Magnetic moments of Rb2CaMnF6 (P4/mmm)

The starting structure is that of K2MgCuF6 (P4/mmm), with Cu replaced by Mn, K replaced by Rb, and Mg replaced by Ca.

Method
VASP relaxed the atoms and the lattice in PBE+U, with PBE PAW potentials (F, Ca_pv, Mn_pv, Rb_sv), a 520 eV cutoff, Gaussian smearing of 0.05 eV, U = 3.9 eV on Mn d and 4×4×3 k-points along the computed cell's own vectors. r2SCAN was run once at that geometry, with no U, from the same starting spins. The spins are collinear and spin–orbit coupling is left out, so no moment has an orbital part. An atom's moment is the part within a sphere round it, so the atoms' moments needn't add up to the cell's. In a test, such moments on V to Ni lay typically 0.2 to 0.4 μB from measured ordered moments. In a test, a search of spin orders like the one below ended with antiparallel spins for three in four known antiferromagnets, and with parallel ones for seven in eight ferromagnets.

Computing times, on virtual CPUs of a shared Intel Xeon server
Method | k-points | Work | Runs | Total CPU time
PBE+U (VASP) | 4×4×3 | 1 cell of 20 atoms, relaxed | 8 | 1.9 h
r2SCAN (VASP) | 4×4×3 | 1 cell of 20 atoms, fixed geometry | 1 | 45 min
A total includes any relaxation, mostly from another method's geometry, and further runs for band edges, spin states, other properties or references, whose cells and meshes can differ.

The PBE+U formation energy is against the pure elements, each relaxed by the same method but with no U on Mn. It includes the fitted corrections of Wang et al. (2021) that the Materials Project uses: −0.462 eV for each F and −1.668 eV for each Mn. In a test on known compounds, such values lay typically 0.05 eV per atom from measured enthalpies, and over 0.18 in one case of ten. It doesn't show whether the crystal is stable against other compounds.

Structure
The crystal is tetragonal (P4/mmm). Its 20-atom cell in JSON:
{"lattice_angstrom": [[-4.426, -4.426, 0.0], [-4.426, 4.426, 0.0], [0.0, 0.0, -8.7713]], "species": ["F", "F", "F", "F", "F", "F", "F", "F", "F", "F", "F", "F", "Ca", "Ca", "Mn", "Mn", "Rb", "Rb", "Rb", "Rb"], "fractional": [[0.0, 0.0, 0.7602], [0.0, 0.0, 0.2398], [0.75, 0.25, 0.0], [0.75, 0.25, 0.5], [0.75, 0.75, 0.0], [0.75, 0.75, 0.5], [0.5, 0.5, 0.7602], [0.5, 0.5, 0.2398], [0.25, 0.75, 0.0], [0.25, 0.75, 0.5], [0.25, 0.25, 0.0], [0.25, 0.25, 0.5], [0.0, 0.0, 0.5], [0.5, 0.5, 0.5], [0.0, 0.0, 0.0], [0.5, 0.5, 0.0], [0.5, 0.0, 0.7594], [0.5, 0.0, 0.2406], [0.0, 0.5, 0.7594], [0.0, 0.5, 0.2406]]}

Spin moments in μB, in the same order of atoms:
PBE+U: 0.02 0.02 0.00 0.00 0.00 0.00 −0.02 −0.02 0.00 0.00 0.00 0.00 0.00 0.00 4.67 −4.67 0.00 0.00 0.00 0.00
r2SCAN: 0.03 0.03 0.00 0.00 0.00 0.00 −0.03 −0.03 0.00 0.00 0.00 0.00 0.01 −0.01 4.61 −4.61 0.00 0.00 0.00 0.00

Results
Net spin moment of the 20-atom cell: PBE+U gives 0.00 μB, r2SCAN gives 0.00 μB
Formation energy: PBE+U gives −3.384 eV/atom
Volume: PBE+U gives 17.18 Å³ per atom

In PBE+U the state given has antiparallel spins that cancel, and a gap at the computed k-points. Its spins started with sizes of 5 μB on Mn. The cell was doubled to hold this order. The crystal was first relaxed from a start with parallel spins, and two other patterns of signs were then tried at that geometry. The lower lay 11 meV per atom of Mn below the first state, so it was relaxed in its turn and is the one given. The first had parallel spins, with a net moment of 10.00 μB for this cell. An order that wasn't tried may lie lower. The relaxation kept the symmetry of the atoms and their starting spins. Any distortions of under 0.02 Å were then averaged out.